Relaxed structures: PdSi

Films of PdSi with (001) faces were cut to different thicknesses. Each has the bulk's composition, and bare surfaces. The in-plane lattice was held at the bulk's, and all atoms relaxed.

The (001) surface of PdSi (Pmmn), 5.0 Å film, relaxed in PBEsol (VASP):
4
Lattice="3.3343 0 0 0 3.3484 0 0 0 16.3454" pbc="T T F"
Pd 0 0 6.642
Si 1.667 1.674 7.263
Si 0 0 9.083
Pd 1.667 1.674 9.703

The (001) surface of PdSi (Pmmn), 10.0 Å film, relaxed in PBEsol (VASP):
8
Lattice="3.3343 0 0 0 3.3484 0 0 0 21.3488" pbc="T T F"
Pd 0 0 6.623
Si 1.667 1.674 7.314
Si 0 0 8.993
Pd 1.667 1.674 9.833
Pd 0 0 11.516
Si 1.667 1.674 12.356
Si 0 0 14.035
Pd 1.667 1.674 14.725

The (001) surface of PdSi (Pmmn), 15.0 Å film, relaxed in PBEsol (VASP):
12
Lattice="3.3343 0 0 0 3.3484 0 0 0 26.3522" pbc="T T F"
Pd 0 0 6.613
Si 1.667 1.674 7.303
Si 0 0 8.981
Pd 1.667 1.674 9.838
Pd 0 0 11.507
Si 1.667 1.674 12.382
Si 0 0 13.971
Pd 1.667 1.674 14.846
Pd 0 0 16.515
Si 1.667 1.674 17.371
Si 0 0 19.049
Pd 1.667 1.674 19.739

The (001) surface of PdSi (Pmmn), 20.0 Å film, relaxed in PBEsol (VASP):
16
Lattice="3.3343 0 0 0 3.3484 0 0 0 31.3556" pbc="T T F"
Pd 0 0 6.616
Si 1.667 1.674 7.31
Si 0 0 8.981
Pd 1.667 1.674 9.849
Pd 0 0 11.515
Si 1.667 1.674 12.382
Si 0 0 13.964
Pd 1.667 1.674 14.851
Pd 0 0 16.505
Si 1.667 1.674 17.391
Si 0 0 18.973
Pd 1.667 1.674 19.841
Pd 0 0 21.507
Si 1.667 1.674 22.374
Si 0 0 24.046
Pd 1.667 1.674 24.74
